Tetragonal PbSrRu2O6 from first principles

This crystal was built from BaSrTi2O6 (P4mm; itself made from BaTiO3 by substitution) by replacing Ba by Pb, then replacing Ti by Sn, then replacing Sn by Ru.

PBE: plane-wave DFT (our DFT code), gave the structure
SevenNet-0: machine-learned potential, relaxed for itself
r2SCAN: meta-GGA DFT (our DFT code), at the PBE geometry
LDA: plane-wave DFT (VASP), at the PBE geometry

Computing times, on virtual CPUs of a shared Intel Xeon (Granite Rapids) server
Method | k-points | One run
PBE (our DFT code) | 7×7×4 | 75 s on 1 CPU
LDA (VASP) | 7×7×4 | not given
r2SCAN (our DFT code) | 7×7×4 | 4.3 min on 1 CPU
SevenNet-0 | n/a | under 1 s on 1 CPU
One run is the wall time to compute the 10-atom cell from scratch, at fixed geometry with those k-points, plus any analysis of its bands, orbitals and charges, which differs between methods.

A machine-learned potential finds that this structure, once disturbed, distorts and gains at least 40 meV per atom. The relaxed crystal lies within 0.1 Å of the higher symmetry P4/mmm. In a test of crystals so near a higher symmetry, about one in twenty had stopped over 1 meV per atom short of its minimum. PBE often misses the gap of magnetic compounds like this one. The density of states is a broadened average over interpolated bands, and can be 20% or more from the value at the Fermi level itself. Bulk PbSrRu2O6 was computed with parallel spins. At its relaxed geometry under PBE, the lower of two antiparallel starts ends within 15 meV per magnetic atom, so the true order is left open.

The crystal is tetragonal (P4mm). Its primitive cell in fractional coordinates:
a, b, c = 3.98, 3.98, 7.927 Å; α, β, γ = 90°, 90°, 90°
O 0 0.5 0.0397
O 0.5 0 0.0397
O 0 0 0.2861
O 0 0.5 0.5334
O 0.5 0 0.5334
O 0 0 0.786
Ru 0 0 0.0371
Ru 0 0 0.5345
Sr 0.5 0.5 0.2852
Pb 0.5 0.5 0.785

At 0 K, SevenNet-0 finds it unstable, with imaginary vibration at the zone centre (down to 93i cm⁻¹).

Property | PBE | SevenNet-0 | r2SCAN | LDA
Formation energy (eV/atom) | −1.325 | −1.356 | n/a | n/a
Spin moment per atom (μB) | 0.32 | n/a | 0.42 | 0.28
Volume per atom (Å³) | 12.55 | 12.82 | n/a | n/a
Density of states at E_F (states/eV per atom) | 0.53 | n/a | 0.26 | 0.70

It has no band gap in PBE, and the states at the Fermi level are mainly Ru d and O p.